Monoclinic NaMn2PbF9 from first principles

The starting structure is that of NaPbFe2F9 (C2/c), with Fe replaced by Mn.

VASP relaxed the atoms and the lattice in PBE+U, with PBE PAW potentials (F, Na_pv, Mn_pv, Pb_d), a 520 eV cutoff, Gaussian smearing of 0.05 eV, U = 3.9 eV on Mn d and 4×4×3 k-points along the computed cell's own vectors. r2SCAN was run once at that geometry, with no U, from the same starting spins. The spins are collinear and spin–orbit coupling is left out, so no moment has an orbital part. An atom's moment is the part within a sphere round it, so the atoms' moments needn't add up to the cell's. In a test, such moments on V to Ni lay typically 0.2 to 0.4 μB from measured ordered moments. In a test, a search of spin orders like the one below ended with antiparallel spins for three in four known antiferromagnets, and with parallel ones for seven in eight ferromagnets.

Computing times, on virtual CPUs of a shared Intel Xeon server
Method | k-points | Work | Runs | Total CPU time
PBE+U (VASP) | 4×4×3 | 1 cell of 26 atoms, relaxed | 6 | 5.9 h
r2SCAN (VASP) | 4×4×3 | 1 cell of 26 atoms, fixed geometry | 1 | 2.8 h
A total includes any relaxation, mostly from another method's geometry, and further runs for band edges, spin states, other properties or references, whose cells and meshes can differ.

A machine-learned potential finds that the relaxed structure, once disturbed, distorts and gains about 9 meV per atom or more. The PBE+U formation energy is against the pure elements, each relaxed by the same method but with no U on Mn. It includes the fitted corrections of Wang et al. (2021) that the Materials Project uses: −0.462 eV for each F and −1.668 eV for each Mn. In a test on known compounds, such values lay typically 0.05 eV per atom from measured enthalpies, and over 0.18 in one case of ten. It doesn't show whether the crystal is stable against other compounds.

Net spin moment of the 26-atom cell: PBE+U gives 16.00 μB, r2SCAN gives 16.00 μB
Formation energy: PBE+U gives −2.824 eV/atom
Volume: PBE+U gives 14.18 Å³ per atom

In PBE+U the state given has parallel spins, and a gap at the computed k-points. Its spins started with sizes of 5 μB on Mn. The crystal was first relaxed from a start with parallel spins, and two other patterns of signs were then tried at that geometry. The first state is the one given. The nearest other had antiparallel spins that cancel, and lay 10 meV per atom of Mn above it. So small a difference leaves the true order open. The relaxation kept the symmetry of the atoms and their starting spins. Any distortions of under 0.02 Å were then averaged out.

The crystal is monoclinic, C2/c (No. 15), with a = 7.152 Å, b = 13.242 Å, c = 7.793 Å, β = 92.0°. These and the sites are of the conventional cell, and the computed one has 26 atoms.

Element | Site | Position | Spin moment in PBE+U (μB) | Spin moment in r2SCAN (μB)
F | 8f | 0.4698, 0.3625, 0.0447 | 0.01 | 0.03
F | 4e | 0, 0.0286, 1/4 | 0.03 | 0.05
F | 8f | 0.2919, 0.1958, 0.2250 | 0.00 | 0.01
F | 8f | 0.0546, 0.3318, 0.0688 | 0.00 | 0.01
F | 8f | 0.2817, 0.0236, 0.5085 | 0.02 | 0.03
Na | 4d | 1/4, 3/4, 0 | 0.00 | 0.00
Mn | 4a | 0, 0, 0 | 3.88 | 3.82
Mn | 4c | 1/4, 1/4, 0 | 3.83 | 3.73
Pb | 4e | 0, 0.5381, 1/4 | 0.01 | 0.01